Relaxed structures: Mn6FeCu

One point defect at a time was put into Mn6FeCu: Cu vacancy; Fe-on-Cu antisite. The perfect cell has 32 atoms. Its lattice was held, and the atoms relaxed.

Mn6FeCu (Pm-3), relaxed in PBEsol (our DFT code) (doubtful):
{"group": "Pm-3", "cell": {"a": 4.367}, "sites": [["Cu", "1a", 0, 0, 0], ["Fe", "1b", 0.5, 0.5, 0.5], ["Mn", "6g", 0, 0.2508, 0.5]]}

A neutral Cu vacancy in Mn6FeCu (Pm-3), 32-atom cell, relaxed in PBE (VASP) (doubtful):
{"group": "Im-3", "cell": {"a": 8.846}, "sites": [["Cu", "6b", 0, 0, 0.5], ["Fe", "8c", 0.25, 0.25, 0.25], ["Mn", "24g", 0, 0.1206, 0.2421], ["Mn", "24g", 0, 0.3753, 0.2505]]}

A neutral Cu vacancy in Mn6FeCu (Pm-3), 32-atom cell, relaxed in PBEsol (our DFT code) (doubtful):
{"group": "Im-3", "cell": {"a": 8.735}, "sites": [["Cu", "6b", 0, 0, 0.5], ["Fe", "8c", 0.25, 0.25, 0.25], ["Mn", "24g", 0, 0.12, 0.2423], ["Mn", "24g", 0, 0.3757, 0.2505]]}

A neutral Fe-on-Cu antisite in Mn6FeCu (Pm-3), 32-atom cell, spin-polarized, relaxed in PBE (VASP) (doubtful):
{"group": "Im-3", "cell": {"a": 8.846}, "sites": [["Cu", "6b", 0, 0, 0.5], ["Fe", "2a", 0, 0, 0], ["Fe", "8c", 0.25, 0.25, 0.25], ["Mn", "24g", 0, 0.1261, 0.2469], ["Mn", "24g", 0, 0.3746, 0.2496]]}
